Crystal record: Nb4BPSe2 (P-3m1)

Nb4BPSe2 was built from Nb4BPS2 (P-3m1; itself made from Nb2SC by substitution) by replacing S by Se.

How was it computed?
Structure relaxed by PBE in the program VASP. Relaxed separately: the machine-learned potential SevenNet-l3i5.

Computing times, on virtual CPUs of a shared server
Method | k-points | One run
PBE (VASP) | 13×13×3 | 4.2 min on 1 CPU
SevenNet-l3i5 | n/a | under 1 s on 1 CPU
One run is the wall time to compute the 8-atom cell from scratch, at fixed geometry with those k-points, plus any analysis of its bands, orbitals and charges, which differs between methods.

A machine-learned potential finds that this structure, once disturbed, distorts and gains at least 37 meV per atom. The density of states is a broadened average over interpolated bands, and can be 20% or more from the value at the Fermi level itself. The formation energy's elemental references include orthorhombic P.

Where are the atoms?
data_Nb4BPSe2
_symmetry_space_group_name_H-M 'P-3m1'
_symmetry_Int_Tables_number 164
_cell_length_a 3.53
_cell_length_b 3.53
_cell_length_c 12.258
_cell_angle_alpha 90
_cell_angle_beta 90
_cell_angle_gamma 120
loop_
_atom_site_label
_atom_site_fract_x
_atom_site_fract_y
_atom_site_fract_z
B1 0 0 0
P1 0 0 0.5
Se1 0.6667 0.3333 0.2394
Nb1 0.3333 0.6667 0.0897
Nb2 0.3333 0.6667 0.3955

What is known of its stability?
At 0 K, SevenNet-l3i5 finds it unstable, with imaginary vibration in a supercell of 32 atoms (down to 42i cm⁻¹).

What does the calculation predict?
Property | PBE | SevenNet-l3i5
Formation energy (eV/atom) | −0.676 | −0.695
Volume per atom (Å³) | 16.53 | 16.61
Bulk modulus (GPa) | n/a | 135
Density of states at E_F (states/eV per atom) | 0.56 | n/a

It has no band gap in PBE, and the states at the Fermi level are mainly Nb d.